Relaxed structures: SnMgO2

Biaxial strain was applied to SnMgO2 in the (001) plane. Positive strain is tensile. Indices refer to the conventional cell of the ordered crystal (Imma). The atoms and the rest of the lattice relaxed, so that the only stress is the imposed one.

SnMgO2 (Imma), +1% biaxial strain in the (001) plane, relaxed in rev-vdW-DF2 (VASP):
{"group": "Imma", "cell": {"a": 5.576, "b": 5.63, "c": 8.688}, "sites": [["Mg", "4e", 0, 0.25, 0.2173], ["O", "8g", 0.25, 0.0028, 0.75], ["Sn", "4e", 0, 0.25, 0.6273]]}

SnMgO2 (Imma), +2% biaxial strain in the (001) plane, relaxed in rev-vdW-DF2 (VASP):
{"group": "Imma", "cell": {"a": 5.631, "b": 5.686, "c": 8.579}, "sites": [["Mg", "4e", 0, 0.25, 0.2212], ["O", "8g", 0.25, 0.0021, 0.75], ["Sn", "4e", 0, 0.25, 0.6279]]}

SnMgO2 (Imma), +3% biaxial strain in the (001) plane, relaxed in rev-vdW-DF2 (VASP):
{"group": "Imma", "cell": {"a": 5.686, "b": 5.742, "c": 8.483}, "sites": [["Mg", "4e", 0, 0.25, 0.2247], ["O", "8g", 0.25, 0.0013, 0.75], ["Sn", "4e", 0, 0.25, 0.6288]]}

SnMgO2 (Imma), +3% biaxial strain in the (001) plane, other dimensions held, relaxed in rev-vdW-DF2 (VASP):
{"group": "Imma", "cell": {"a": 5.686, "b": 5.742, "c": 8.807}, "sites": [["Mg", "4e", 0, 0.25, 0.2239], ["O", "8g", 0.25, 0.0007, 0.75], ["Sn", "4e", 0, 0.25, 0.6323]]}
